FeReO4 (C2/m)

The starting structure is that of ReCrO4 (C2/m), with Cr replaced by Fe.

VASP relaxed the atoms and the lattice in PBE+U, with PBE PAW potentials (O, Fe_pv, Re), a 520 eV cutoff, Gaussian smearing of 0.05 eV, U = 5.3 eV on Fe d and 5×5×5 k-points along the computed cell's own vectors. r2SCAN was run once at that geometry, with no U, from the same starting spins. The spins are collinear and spin–orbit coupling is left out, so no moment has an orbital part. An atom's moment is the part within a sphere round it, so the atoms' moments needn't add up to the cell's. In a test, such moments on V to Ni lay typically 0.2 to 0.4 μB from measured ordered moments. In a test, a search of spin orders like the one below ended with antiparallel spins for three in four known antiferromagnets, and with parallel ones for seven in eight ferromagnets.

Computing times, on virtual CPUs of a shared Intel Xeon server
Method | k-points | Work | Runs | Total CPU time
PBE+U (VASP) | 5×5×5 | 1 cell of 12 atoms, relaxed | 9 | 8.2 h
r2SCAN (VASP) | 5×5×5 | 1 cell of 12 atoms, fixed geometry | 1 | 19 min
A total includes any relaxation, mostly from another method's geometry, and further runs for band edges, spin states, other properties or references, whose cells and meshes can differ.

In a metal, r2SCAN tends to overstate moments. The PBE+U formation energy is against the pure elements, each relaxed by the same method but with no U on Fe. It includes the fitted corrections of Wang et al. (2021) that the Materials Project uses: −0.687 eV for each O and −2.256 eV for each Fe. In a test on known compounds, such values lay typically 0.05 eV per atom from measured enthalpies, and over 0.18 in one case of ten. It doesn't show whether the crystal is stable against other compounds.

The crystal is monoclinic (C2/m). Its 12-atom cell in extended XYZ format, in Å:
12
Lattice="4.7476 -2.9077 -0.0295 4.7476 2.9077 -0.0295 -0.2207 0 4.7678" pbc="T T T"
O 8.603 0 0.818
O 0.671 0 3.891
O 5.632 0 3.729
O 3.643 0 0.98
O 3.212 1.389 3.345
O 6.063 1.389 1.364
O 6.063 -1.389 1.364
O 3.212 -1.389 3.345
Fe 2.103 0 2.414
Fe 7.172 0 2.295
Re 4.748 -1.306 -0.03
Re 4.748 1.306 -0.03

Spin moments in μB, in the same order of atoms:
PBE+U: 0.07 0.07 0.01 0.01 0.10 0.10 0.10 0.10 4.19 4.19 −0.50 −0.50
r2SCAN: 0.10 0.10 0.03 0.03 0.14 0.14 0.14 0.14 3.97 3.97 −0.47 −0.47

Net spin moment of the 12-atom cell: PBE+U gives 8.01 μB, r2SCAN gives 8.00 μB
Formation energy: PBE+U gives −1.868 eV/atom
Volume: PBE+U gives 10.97 Å³ per atom

In PBE+U the state given has antiparallel spins that don't cancel, and no gap or one of under 0.1 eV. Its spins started with sizes of 5 μB on Fe and 1 μB on Re. The crystal was first relaxed from a start with parallel spins, and two other patterns of signs were then tried at that geometry. The first state is the one given. The nearest other had antiparallel spins that cancel, and lay 43 meV per atom of Fe or Re above it. An order that wasn't tried may lie lower. The relaxation kept the symmetry of the atoms and their starting spins. Any distortions of under 0.02 Å were then averaged out.